ScTiAu2 (Pmma)

ScTiAu2 was derived from ScTiPt2 (Pmma) by replacing Pt by Au.

How was it computed?
Structure relaxed by PBEsol in our DFT code. Also run on that structure: rMS-RPBEl (VASP). Relaxed separately: the machine-learned potential SevenNet-l3i5.

Computing times, on virtual CPUs of a shared Intel Xeon server
Method | k-points | One run
PBEsol (our DFT code) | 5×12×5 | 2.3 min on 1 CPU
rMS-RPBEl (VASP) | 5×12×5 | not given
r2SCAN (VASP) | 5×12×5 | not given
HSE06 (our DFT code) | 4×10×4 | 1.9 min on 8 CPUs
SevenNet-l3i5 | n/a | under 1 s on 1 CPU
One run is the wall time to compute the 8-atom cell from scratch, at fixed geometry with those k-points, plus any analysis of its bands, orbitals and charges, which differs between methods.

rMS-RPBEl is a regularised meta-GGA “made simple”, meant for molecules on metals. The density of states is a broadened average over interpolated bands, and can be 20% or more from the value at the Fermi level itself. Bulk ScTiAu2 was computed with parallel spins. At its relaxed geometry under PBEsol, one antiparallel start ends within 15 meV per magnetic atom, so the true order is left open.

Where are the atoms?
The crystal is orthorhombic (Pmma). Its primitive cell in POSCAR format:
ScTiAu2
1.0
6.7739 0 0
0 3.1147 0
0 0 6.6944
Sc Ti Au
2 2 4
Direct
0.25 0 0.0109
0.75 0 0.9891
0.25 0 0.4638
0.75 0 0.5362
0.0337 0.5 0.7259
0.9663 0.5 0.2741
0.4663 0.5 0.7259
0.5337 0.5 0.2741

What does the calculation predict?
Formation energy (eV/atom): PBEsol gives −0.594, SevenNet-l3i5 gives −0.607
Spin moment per atom (μB): PBEsol gives 0.11, rMS-RPBEl gives 0.17
Volume per atom (Å³): PBEsol gives 17.66, SevenNet-l3i5 gives 18.56
Bulk modulus (GPa): SevenNet-l3i5 gives 114
Density of states at E_F (states/eV per atom): PBEsol gives 0.93, rMS-RPBEl gives 0.74

It has no band gap in PBEsol, and the states at the Fermi level are mainly Ti d and Sc d. In Quantum ESPRESSO, PBEsol converged to another spin state.

What is known of its stability?
At 0 K, SevenNet-l3i5 finds it unstable, with imaginary vibration in a supercell of 16 atoms (down to 27i cm⁻¹).